Relaxed structures: NbSbBr

Biaxial strain was applied to NbSbBr in the (0001) plane. Positive strain is tensile. Indices refer to the conventional cell of the ordered crystal (P3m1). The atoms and the rest of the lattice relaxed, so that the only stress is the imposed one.

NbSbBr (P3m1), -1% biaxial strain in the (0001) plane, relaxed in PBE+D3(BJ) (VASP):
{"group": "P3m1", "cell": {"a": 3.211, "c": 7.629}, "sites": [["Br", "1b", "1/3", "2/3", 0.7361], ["Nb", "1c", "2/3", "1/3", 0.9802], ["Sb", "1a", 0, 0, 0.2837]]}

NbSbBr (P3m1), -0.5% biaxial strain in the (0001) plane, relaxed in PBE+D3(BJ) (VASP):
{"group": "P3m1", "cell": {"a": 3.227, "c": 7.61}, "sites": [["Br", "1b", "1/3", "2/3", 0.7365], ["Nb", "1c", "2/3", "1/3", 0.9802], ["Sb", "1a", 0, 0, 0.2834]]}

NbSbBr (P3m1), +0.5% biaxial strain in the (0001) plane, relaxed in PBE+D3(BJ) (VASP):
{"group": "P3m1", "cell": {"a": 3.26, "c": 7.563}, "sites": [["Br", "1b", "1/3", "2/3", 0.7369], ["Nb", "1c", "2/3", "1/3", 0.9801], ["Sb", "1a", 0, 0, 0.283]]}

NbSbBr (P3m1), +1% biaxial strain in the (0001) plane, relaxed in PBE+D3(BJ) (VASP):
{"group": "P3m1", "cell": {"a": 3.276, "c": 7.543}, "sites": [["Br", "1b", "1/3", "2/3", 0.7373], ["Nb", "1c", "2/3", "1/3", 0.9802], ["Sb", "1a", 0, 0, 0.2825]]}

NbSbBr (P3m1), +1% biaxial strain in the (0001) plane, other dimensions held, relaxed in PBE+D3(BJ) (VASP):
{"group": "P3m1", "cell": {"a": 3.276, "c": 7.59}, "sites": [["Br", "1b", "1/3", "2/3", 0.7386], ["Nb", "1c", "2/3", "1/3", 0.9802], ["Sb", "1a", 0, 0, 0.2812]]}
